Trigonal Hg2Zn3Se5 from first principles

Hg2Zn3Se5 was built from Be2Zn3Se5 (R3m; itself made from ZnSe by substitution) by replacing Be by Hg.

r2SCAN: meta-GGA DFT (our DFT code), gave the structure
PBEsol: plane-wave DFT (our DFT code), relaxed for itself

Computing times, on virtual CPUs of a shared AMD EPYC server
Method | k-points | One run
r2SCAN (our DFT code) | 7×7×7 | 3.4 min on 1 CPU
PBEsol (our DFT code) | 7×7×7 | 1.7 min on 1 CPU
TM (VASP) | 7×7×7 | not given
HSE06 (our DFT code) | 4×4×4 | 65 s on 4 CPUs
G0W0@r2SCAN (VASP) | 3×3×3 | not given
One run is the wall time to compute the 10-atom cell from scratch, at fixed geometry with those k-points, plus any analysis of its bands, orbitals and charges, which differs between methods.

Spin-orbit coupling is left out of the properties listed below, though the crystal holds Hg. For the thermal conductivity, force constants were fitted to randomly displaced supercells, with k-meshes of their own, for the phonons' Boltzmann equation with three-phonon, four-phonon and isotope scattering. The crystal is perfect, ordered and at its 0 K volume, and conduction and scattering by electrons are left out. With PBEsol, half of about 90 measured crystals came within a fifth and nine in ten within a factor of 1.7, not counting the softest and most anharmonic, for which no value is given. Heat that tunnels between modes is added, by Wigner's formula. Where a gap was too narrow for Born charges, long-range dipole forces are left out, which in tests changed a value by up to about 10%. Where vibrations are sensitive to thermal motion, as here, PBEsol has typically come out a sixth too low. A random alloy can conduct several times less than an ordered one, and tens of times less if its masses differ widely.

The crystal is trigonal, R3m (No. 160, hexagonal axes), with a = 4.132 Å, c = 51.359 Å. Its sites are Hg 3a (0, 0, 0.8046), 3a (0, 0, 0.3982); Zn 3a (0, 0, 0.9956), 3a (0, 0, 0.5999), 3a (0, 0, 0.2040); Se 3a (0, 0, 0.6476), 3a (0, 0, 0.2517), 3a (0, 0, 0.8560), 3a (0, 0, 0.4493), 3a (0, 0, 0.0431).

Band gap (eV): r2SCAN gives 0.21, PBEsol gives 0.00
Formation energy (eV/atom): r2SCAN gives −0.579, PBEsol gives −0.455
Volume per atom (Å³): r2SCAN gives 25.31, PBEsol gives 24.83
Mean lattice thermal conductivity at 300 K (W/(m K)): PBEsol gives 1.1

The r2SCAN gap is so narrow that the bands may be crossed or inverted. In VASP, PBEsol gives a mean lattice thermal conductivity at 300 K of 1.0 W/(m K) (while in our DFT code it gives 1.1 W/(m K)). The hybrid HSE06 in our DFT code disagrees on the band gap, giving 0.69 eV. G0W0@r2SCAN in the program VASP disagrees on the band gap, giving 0.59 eV.

At 0 K, r2SCAN finds a vibration that is very soft or unstable, though PBEsol finds no imaginary vibration at the zone centre.